Relaxed structures: BiVO4

One point defect at a time was put into BiVO4: O vacancy; Bi-on-V antisite. The perfect cell has 24 atoms. Its lattice was held, and the atoms relaxed.

A neutral O vacancy in BiVO4 (I41/a), 24-atom cell, spin-polarized, relaxed in PBEsol (VASP):
23
Lattice="-3.6145 -5.7845 0.0078 -3.6145 5.7845 0.0078 -0.0156 0 -7.2289" pbc="T T T"
V -4.699 3.768 -6.92
O -3.036 3.355 -6.59
O -6.087 0.409 -6.532
Bi -4.608 -1.384 -6.262
O -3.022 0.59 -6.018
O -2.281 -2.16 -5.689
O -4.882 -3.312 -4.824
V -2.693 1.522 -4.596
Bi -2.661 -4.139 -4.401
O -4.972 -0.552 -4.13
O -4.146 2.29 -4.01
O -2.22 0.497 -3.289
O -3.045 -2.301 -2.966
Bi -0.858 -1.285 -2.92
V -4.537 -1.417 -2.684
O -6.718 0.594 -2.359
O -2.322 3.449 -2.248
O -4.246 -0.388 -1.339
Bi -2.592 1.425 -0.926
O -4.971 2.449 -0.92
O -1.297 -0.654 -0.844
V -6.373 1.294 -0.783
O -4.151 -3.523 -0.392

A neutral Bi-on-V antisite in BiVO4 (I41/a), 24-atom cell, relaxed in PBEsol (VASP):
24
Lattice="-3.6145 -5.7845 0.0078 -3.6145 5.7845 0.0078 -0.0156 0 -7.2289" pbc="T T T"
O -6.028 0.515 -6.719
O -3.182 3.379 -6.524
Bi -4.559 -1.459 -6.388
V -0.988 -1.453 -6.278
O -3.234 0.437 -6.196
O -2.41 -2.375 -5.96
O -4.718 -3.322 -4.971
O -0.747 -0.444 -4.878
Bi -2.721 -4.328 -4.512
Bi -2.721 1.378 -4.512
O -4.695 -0.444 -4.146
O -4.338 2.463 -4.046
O -3.031 -2.375 -3.064
O -2.207 0.437 -2.829
V -4.453 -1.453 -2.747
Bi -4.497 4.325 -2.628
O -2.26 3.379 -2.5
O -6.643 0.515 -2.29
O -4.158 -0.55 -1.326
O -4.899 2.384 -1.214
V -2.713 -4.325 -0.898
Bi -2.713 1.482 -0.898
O -4.141 -3.4 -0.574
O -1.267 -0.55 -0.469
